Relaxed structures: CaMoO4

In CaMoO4, a fraction x of the Mo atoms was replaced by W. Every composition used one cell of 12 atoms with 2 of these sites, and the atoms and the lattice relaxed.

Ca2MoWO8 (I-4), relaxed in PBEsol (VASP):
{"group": "I-4", "cell": {"a": 5.223, "c": 11.278}, "sites": [["Ca", "2b", 0, 0, 0.5], ["Ca", "2c", 0, 0.5, 0.25], ["Mo", "2d", 0, 0.5, 0.75], ["O", "8g", 0.1546, 0.2446, 0.0868], ["O", "8g", 0.1549, 0.7397, 0.6636], ["W", "2a", 0, 0, 0]]}
